ZrHf2C2 (Immm)

ZrHf2C2 was modelled from ZrTa2C2 (Immm) by replacing Ta by Hf.

r2SCAN: meta-GGA DFT, gave the structure
PBEsol: plane-wave DFT, relaxed for itself

Computing times, on virtual CPUs of a shared AMD EPYC server
Method | k-points | One run
r2SCAN | 12×12×12 | 1.9 min on 1 CPU
PBEsol | 12×12×12 | 78 s on 1 CPU
r2SCAN+D3(BJ) | 12×12×12 | 70 s on 1 CPU
HISS | 10×10×10 | 60 s on 8 CPUs
HSE06 | 10×10×10 | 81 s on 8 CPUs
One run is the wall time to compute the 5-atom cell from scratch, at fixed geometry with those k-points, plus any analysis of its bands, orbitals and charges, which differs between methods.

The formation energy's elemental references include diamond-cubic C. The plasma energy is the unscreened one, from the bands' slopes on the Fermi surface, which was sampled on a fine grid of its own, and not on the k-mesh. It is not the plasmon's energy, which is shifted by transitions between bands. Among metals that have been measured, Drude fits to optical data mostly come within 10% of such values for simple and noble metals. They are up to about 40% lower for transition metals and their compounds, and lower still for strongly correlated ones. The mean over directions is a root mean square. Spin-orbit coupling can matter with Hf: in tests on metals with 5d elements, it lowered the plasma energy by 5% typically and 17% at most. The resistivity is only the part that phonons cause in a perfect, ordered crystal, by the Boltzmann equation with harmonic phonons and no thermal expansion. In tests, half of 74 compounds measured 1.1 to 2 times r2SCAN's value, or 1.2 to 2.1 times PBEsol's, in part from their defects. A quarter measured more, carbides often several times as much, and a few about a third less than was computed. Spin-orbit coupling is left out, and can matter with Hf: in tests with Ta, W, Re, Ir and Pt, leaving it out put the resistivity 4 to 36% low. The mean over directions is the inverse of the mean conductivity, and is near a polycrystal's value.

Formation energy (eV/atom): r2SCAN gives −0.915, PBEsol gives −0.816
Volume per atom (Å³): r2SCAN gives 15.22, PBEsol gives 14.86
Resistivity from phonons at 300 K (mean over directions), in μΩ cm: r2SCAN gives 24.3, PBEsol gives 21.6
Drude plasma energy (mean over directions), in eV: r2SCAN gives 4.23, PBEsol gives 4.17

It has no band gap in r2SCAN, and the states at the Fermi level are mainly Hf d and Zr d. It has none in HISS or HSE06 either.

At 0 K, r2SCAN finds no imaginary vibration in a supercell of 320 atoms.

The crystal is orthorhombic, Immm (No. 71), with a = 3.324 Å, b = 4.605 Å, c = 9.945 Å. Its sites are C 4j (1/2, 0, 0.169); Zr 2a (0, 0, 0); Hf 4i (0, 0, 0.321).